Magnetic moments of Cs2MnGe3O9 (P63/m)

The starting structure is that of K2SnSi3O9 (P63/m), with Sn replaced by Mn, Si replaced by Ge, and K replaced by Cs.

Method
VASP relaxed the atoms and the lattice in PBE+U, with PBE PAW potentials (O, Mn_pv, Ge_d, Cs_sv), a 520 eV cutoff, Gaussian smearing of 0.05 eV, U = 3.9 eV on Mn d and 4×4×2 k-points along the computed cell's own vectors. r2SCAN was run once at that geometry, with no U, from the same starting spins. The spins are collinear and spin–orbit coupling is left out, so no moment has an orbital part. An atom's moment is the part within a sphere round it, so the atoms' moments needn't add up to the cell's. In a test, such moments on V to Ni lay typically 0.2 to 0.4 μB from measured ordered moments. In a test, a search of spin orders like the one below ended with antiparallel spins for three in four known antiferromagnets, and with parallel ones for seven in eight ferromagnets.

Computing times, on virtual CPUs of a shared server
Method | k-points | Work | Runs | Total CPU time
PBE+U (VASP) | 4×4×2 | 1 cell of 30 atoms, relaxed | 4 | 2 h
r2SCAN (VASP) | 4×4×2 | 1 cell of 30 atoms, fixed geometry | 1 | 53 min
A total includes any relaxation, mostly from another method's geometry, and further runs for band edges, spin states, other properties or references, whose cells and meshes can differ.

The PBE+U formation energy is against the pure elements, each relaxed by the same method but with no U on Mn. It includes the fitted corrections of Wang et al. (2021) that the Materials Project uses: −0.687 eV for each O and −1.668 eV for each Mn. In a test on known compounds, such values lay typically 0.05 eV per atom from measured enthalpies, and over 0.18 in one case of ten. It doesn't show whether the crystal is stable against other compounds.

Structure
The crystal is hexagonal (P63/m). Its 30-atom cell in extended XYZ format, in Å:
30
Lattice="7.221 0 0 -3.6105 6.2535 0 0 0 10.4247" pbc="T T T"
O -2.015 6.076 9.334
O 0.952 1.293 4.122
O 4.255 4.783 4.122
O -0.644 1.471 9.334
O 2.659 4.96 9.334
O 5.625 0.177 4.122
O 5.625 0.177 1.091
O 2.659 4.96 6.303
O -0.644 1.471 6.303
O 4.255 4.783 1.091
O 0.952 1.293 1.091
O -2.015 6.076 6.303
O -1.571 3.563 7.819
O 3.35 0.421 2.606
O 2.3 3.142 2.606
O 1.311 3.112 7.819
O 0.26 5.833 7.819
O 5.181 2.691 2.606
Mn 0 0 5.212
Mn 0 0 0
Ge 5.119 0.895 2.606
Ge 1.784 4.881 7.819
Ge -0.276 2.268 7.819
Ge 3.886 3.985 2.606
Ge 1.826 1.373 2.606
Ge -1.508 5.358 7.819
Cs 3.61 2.085 5.813
Cs 0 4.169 0.601
Cs 3.61 2.085 9.824
Cs 0 4.169 4.611

Spin moments in μB, in the same order of atoms:
PBE+U: 0.04 −0.04 −0.04 0.04 0.04 −0.04 0.04 −0.04 −0.04 0.04 0.04 −0.04 0.00 0.00 0.00 0.00 0.00 0.00 3.14 −3.14 0.00 0.00 0.00 0.00 0.00 0.00 0.00 0.00 0.00 0.00
r2SCAN: 0.01 −0.01 −0.01 0.01 0.01 −0.01 0.01 −0.01 −0.01 0.01 0.01 −0.01 0.00 0.00 0.00 0.00 0.00 0.00 2.90 −2.90 0.00 0.00 0.00 0.00 0.00 0.00 0.00 0.00 0.00 0.00

Results
Net spin moment of the 30-atom cell: PBE+U gives 0.00 μB, r2SCAN gives 0.00 μB
Formation energy: PBE+U gives −2.068 eV/atom
Volume: PBE+U gives 15.69 Å³ per atom

In PBE+U the state given has antiparallel spins that cancel, and a gap at the computed k-points. Its spins started with sizes of 5 μB on Mn. The crystal was first relaxed from a start with parallel spins, and one other pattern of signs was then tried at that geometry. That lay 3 meV per atom of Mn below the first state, so it was relaxed in its turn and is the one given. The first had parallel spins, with a net moment of 6.00 μB for this cell. So small a difference leaves the true order open. The relaxation kept the symmetry of the atoms and their starting spins. Any distortions of under 0.02 Å were then averaged out.